Relaxed structures: RuPtAl2

One point defect at a time was put into RuPtAl2: Al vacancy; Pt-on-Al antisite; Al-on-Ru antisite. The perfect cell has 32 atoms. Its lattice was held, and the atoms relaxed.

A neutral Al vacancy in RuPtAl2 (P4/mmm), 32-atom cell, relaxed in r2SCAN:
{"group": "Immm", "cell": {"a": 8.352, "b": 8.352, "c": 12.483}, "sites": [["Al", "2b", 0, 0.5, 0.5], ["Al", "2c", 0, 0, 0.5], ["Al", "2d", 0, 0.5, 0], ["Al", "4i", 0, 0, 0.2463], ["Al", "4j", 0, 0.5, 0.2474], ["Al", "8k", 0.25, 0.25, 0.25], ["Al", "8n", 0.2467, 0.2442, 0], ["Pt", "8l", 0, 0.2476, 0.1228], ["Pt", "8l", 0, 0.2488, 0.3749], ["Ru", "8m", 0.2468, 0.5, 0.3722], ["Ru", "8m", 0.2485, 0, 0.3765]]}

A neutral Al vacancy in RuPtAl2 (P4/mmm), 32-atom cell, relaxed in PBEsol:
{"group": "Immm", "cell": {"a": 8.333, "b": 8.333, "c": 12.469}, "sites": [["Al", "2a", 0, 0, 0], ["Al", "2c", 0, 0, 0.5], ["Al", "2d", 0, 0.5, 0], ["Al", "4i", 0, 0, 0.2529], ["Al", "4j", 0, 0.5, 0.2537], ["Al", "8k", 0.25, 0.25, 0.25], ["Al", "8n", 0.2466, 0.2562, 0.5], ["Pt", "8l", 0, 0.2511, 0.1251], ["Pt", "8l", 0, 0.253, 0.3775], ["Ru", "8m", 0.2469, 0, 0.1278], ["Ru", "8m", 0.2485, 0.5, 0.1235]]}

A neutral Pt-on-Al antisite in RuPtAl2 (P4/mmm), 32-atom cell, relaxed in r2SCAN:
{"group": "Immm", "cell": {"a": 8.352, "b": 8.352, "c": 12.483}, "sites": [["Al", "2b", 0, 0.5, 0.5], ["Al", "2c", 0, 0, 0.5], ["Al", "2d", 0, 0.5, 0], ["Al", "4i", 0, 0, 0.2507], ["Al", "4j", 0, 0.5, 0.2494], ["Al", "8k", 0.25, 0.25, 0.25], ["Al", "8n", 0.2448, 0.2476, 0], ["Pt", "2a", 0, 0, 0], ["Pt", "8l", 0, 0.2494, 0.3763], ["Pt", "8l", 0, 0.2545, 0.13], ["Ru", "8m", 0.246, 0.5, 0.3716], ["Ru", "8m", 0.2487, 0, 0.3763]]}

A neutral Pt-on-Al antisite in RuPtAl2 (P4/mmm), 32-atom cell, relaxed in PBEsol:
{"group": "Immm", "cell": {"a": 8.333, "b": 8.333, "c": 12.469}, "sites": [["Al", "2b", 0, 0.5, 0.5], ["Al", "2c", 0, 0, 0.5], ["Al", "2d", 0, 0.5, 0], ["Al", "4i", 0, 0, 0.2505], ["Al", "4j", 0, 0.5, 0.2492], ["Al", "8k", 0.25, 0.25, 0.25], ["Al", "8n", 0.2445, 0.2473, 0], ["Pt", "2a", 0, 0, 0], ["Pt", "8l", 0, 0.2495, 0.3763], ["Pt", "8l", 0, 0.254, 0.1299], ["Ru", "8m", 0.2461, 0.5, 0.3717], ["Ru", "8m", 0.2488, 0, 0.3763]]}

A neutral Al-on-Ru antisite in RuPtAl2 (P4/mmm), 32-atom cell, relaxed in r2SCAN:
{"group": "I4/mmm", "cell": {"a": 8.352, "c": 12.483}, "sites": [["Al", "2a", 0, 0, 0], ["Al", "16n", 0, 0.2485, 0.3765], ["Al", "16n", 0, 0.2562, 0.1293], ["Pt", "8f", 0.25, 0.25, 0.25], ["Pt", "8h", 0.2432, 0.2432, 0], ["Ru", "2b", 0, 0, 0.5], ["Ru", "4c", 0, 0.5, 0], ["Ru", "4d", 0, 0.5, 0.25], ["Ru", "4e", 0, 0, 0.2477]]}

A neutral Al-on-Ru antisite in RuPtAl2 (P4/mmm), 32-atom cell, relaxed in PBEsol:
{"group": "I4/mmm", "cell": {"a": 8.333, "c": 12.469}, "sites": [["Al", "2a", 0, 0, 0], ["Al", "16n", 0, 0.2485, 0.3765], ["Al", "16n", 0, 0.2564, 0.1293], ["Pt", "8f", 0.25, 0.25, 0.25], ["Pt", "8h", 0.2434, 0.2434, 0], ["Ru", "2b", 0, 0, 0.5], ["Ru", "4c", 0, 0.5, 0], ["Ru", "4d", 0, 0.5, 0.25], ["Ru", "4e", 0, 0, 0.2477]]}
